Relaxed structures: SnGe4C

Films of SnGe4C with (010) faces were cut to different thicknesses. Each has the bulk's composition, and bare surfaces. Indices refer to the conventional cell of the ordered crystal (Cm). The in-plane lattice was held at the bulk's, and all atoms relaxed.

The (010) surface of SnGe4C (Cm), 3.8 Å film, relaxed in r2SCAN:
12
Lattice="11.6308 0.0006 0 -0.0509 5.4888 0 0 0 14.9001" pbc="T T F"
Ge 9.644 2.624 5.877
Ge 2.084 2.399 5.973
Ge 11.591 1.503 6.962
C 5.666 2.536 7.2
Sn 7.6 1.652 7.315
Ge 4.008 1.639 7.38
Ge 9.798 4.383 7.52
Sn 1.759 4.396 7.585
C 11.456 5.281 7.701
Ge 5.75 4.247 7.938
Ge 7.874 5.143 8.927
Ge 3.803 5.368 9.023

The (010) surface of SnGe4C (Cm), 3.8 Å film, relaxed in PBEsol:
12
Lattice="11.6135 -0.0001 0 -0.0511 5.4913 0 0 0 14.9001" pbc="T T F"
Ge 9.628 2.615 5.872
Ge 2.076 2.385 5.964
Ge 11.57 1.521 6.996
C 5.661 2.534 7.191
Sn 7.594 1.66 7.339
Ge 4.002 1.64 7.384
Ge 9.783 4.386 7.517
Sn 1.762 4.406 7.561
C 11.443 5.28 7.709
Ge 5.738 4.266 7.904
Ge 7.858 5.131 8.936
Ge 3.796 5.361 9.028

The (010) surface of SnGe4C (Cm), 5.7 Å film, relaxed in r2SCAN:
18
Lattice="11.6308 0.0006 0 -0.0509 5.4888 0 0 0 16.8002" pbc="T T F"
Ge 1.864 2.602 5.882
Ge 9.923 3.002 6.103
Sn 7.602 1.746 6.596
Ge 4.011 1.67 6.715
C 5.646 2.597 6.763
Ge 0.018 1.313 6.966
Ge 5.764 3.693 8.4
Sn 1.575 3.819 8.4
Ge 9.848 4.13 8.4
Ge 3.86 5.336 8.4
Ge 7.687 5.296 8.4
C 11.505 5.388 8.4
Ge 0.018 1.313 9.834
C 5.646 2.597 10.037
Ge 4.011 1.67 10.085
Sn 7.602 1.746 10.205
Ge 9.923 3.002 10.697
Ge 1.864 2.602 10.918

The (010) surface of SnGe4C (Cm), 5.7 Å film, relaxed in PBEsol:
18
Lattice="11.6135 -0.0001 0 -0.0511 5.4913 0 0 0 16.8002" pbc="T T F"
Ge 1.843 2.628 5.885
Ge 9.911 3.01 6.091
Sn 7.607 1.761 6.648
C 5.639 2.584 6.746
Ge 3.972 1.704 6.77
Ge 0.01 1.315 6.977
Ge 5.763 3.658 8.4
Sn 1.565 3.803 8.4
Ge 9.872 4.103 8.4
Ge 3.861 5.317 8.4
Ge 7.694 5.266 8.4
C 11.496 5.387 8.4
Ge 0.01 1.315 9.823
Ge 3.972 1.704 10.03
C 5.639 2.584 10.054
Sn 7.607 1.761 10.152
Ge 9.911 3.01 10.709
Ge 1.843 2.628 10.915

The (010) surface of SnGe4C (Cm), 7.6 Å film, relaxed in r2SCAN:
24
Lattice="11.6308 0.0006 0 -0.0509 5.4888 0 0 0 18.7003" pbc="T T F"
Ge 1.874 2.649 6.031
Ge 9.9 2.964 6.136
Sn 7.587 1.743 6.778
Ge 4.028 1.709 6.881
C 5.669 2.608 6.9
Ge -0.012 1.375 7.063
Sn 1.619 4.13 8.311
Ge 7.691 5.192 8.313
Ge 5.738 3.753 8.428
Ge 9.912 4.208 8.356
Ge 3.924 5.37 8.394
C 11.473 5.47 8.469
C 5.683 2.726 10.231
Ge 11.579 1.008 10.272
Ge 4.122 1.463 10.344
Ge 9.764 2.626 10.306
Sn 7.46 1.386 10.39
Ge 1.901 2.447 10.388
Ge 5.778 4.12 11.638
Ge 9.818 4.453 11.819
C 11.459 5.353 11.801
Sn 1.746 4.487 11.922
Ge 4.11 0.219 12.564
Ge 7.664 5.394 12.669

The (010) surface of SnGe4C (Cm), 7.6 Å film, relaxed in PBEsol:
24
Lattice="11.6135 -0.0001 0 -0.0511 5.4913 0 0 0 18.7003" pbc="T T F"
Ge 1.849 2.675 6.052
Ge 9.907 2.981 6.161
Sn 7.598 1.759 6.81
Ge 4.001 1.72 6.891
C 5.663 2.587 6.883
Ge -0.01 1.394 7.116
Ge 7.687 5.167 8.288
Ge 5.724 3.74 8.409
Sn 1.599 4.122 8.355
Ge 9.914 4.207 8.389
Ge 3.907 5.357 8.38
C 11.458 5.476 8.503
C 5.677 2.73 10.197
Ge 11.557 0.995 10.291
Sn 7.431 1.376 10.345
Ge 4.133 1.461 10.311
Ge 9.74 2.611 10.32
Ge 1.906 2.421 10.413
Ge 5.772 4.139 11.584
Ge 9.782 4.465 11.81
C 11.444 5.333 11.817
Sn 1.766 4.505 11.89
Ge 4.125 0.235 12.539
Ge 7.63 5.421 12.648
